Relaxed structures: NiSi2

In NiSi2, every Si atom was replaced by Al, Ge or Sn. Each began in the structure of NiSi2, and the atoms and the lattice relaxed within its symmetry.

NiAl2 (Fm-3m), relaxed in OFR2 (VASP):
{"group": "Fm-3m", "cell": {"a": 5.625}, "sites": [["Al", "8c", 0.25, 0.25, 0.25], ["Ni", "4a", 0, 0, 0]]}

NiGe2 (Fm-3m), relaxed in OFR2 (VASP):
{"group": "Fm-3m", "cell": {"a": 5.664}, "sites": [["Ge", "8c", 0.25, 0.25, 0.25], ["Ni", "4a", 0, 0, 0]]}

NiGe2 (Fm-3m), relaxed in LDA (SIESTA):
{"group": "Fm-3m", "cell": {"a": 5.638}, "sites": [["Ge", "8c", 0.25, 0.25, 0.25], ["Ni", "4a", 0, 0, 0]]}

NiSn2 (Fm-3m), relaxed in OFR2 (VASP):
{"group": "Fm-3m", "cell": {"a": 6.191}, "sites": [["Ni", "4a", 0, 0, 0], ["Sn", "8c", 0.25, 0.25, 0.25]]}

NiSn2 (Fm-3m), relaxed in rSCAN (VASP):
{"group": "Fm-3m", "cell": {"a": 6.225}, "sites": [["Ni", "4a", 0, 0, 0], ["Sn", "8c", 0.25, 0.25, 0.25]]}

NiGe2 (Fm-3m), held on the lattice of NiSi2, spin-polarized, relaxed in r2SCAN (our DFT code):
{"group": "Fm-3m", "cell": {"a": 5.386}, "sites": [["Ge", "8c", 0.25, 0.25, 0.25], ["Ni", "4a", 0, 0, 0]]}

NiGe2 (Fm-3m), held on the lattice of NiSi2, spin-polarized, relaxed in PBEsol (our DFT code):
{"group": "Fm-3m", "cell": {"a": 5.39}, "sites": [["Ge", "8c", 0.25, 0.25, 0.25], ["Ni", "4a", 0, 0, 0]]}

NiGe2 (Fm-3m), held on the lattice of NiSi2, spin-polarized, relaxed in OFR2 (VASP):
{"group": "Fm-3m", "cell": {"a": 5.385}, "sites": [["Ge", "8c", 0.25, 0.25, 0.25], ["Ni", "4a", 0, 0, 0]]}

NiGe2 (Fm-3m), held on the lattice of NiSi2, spin-polarized, relaxed in rSCAN (VASP):
{"group": "Fm-3m", "cell": {"a": 5.386}, "sites": [["Ge", "8c", 0.25, 0.25, 0.25], ["Ni", "4a", 0, 0, 0]]}

NiGe2 (Fm-3m), held on the lattice of NiSi2, spin-polarized, relaxed in LDA (SIESTA):
{"group": "Fm-3m", "cell": {"a": 5.362}, "sites": [["Ge", "8c", 0.25, 0.25, 0.25], ["Ni", "4a", 0, 0, 0]]}
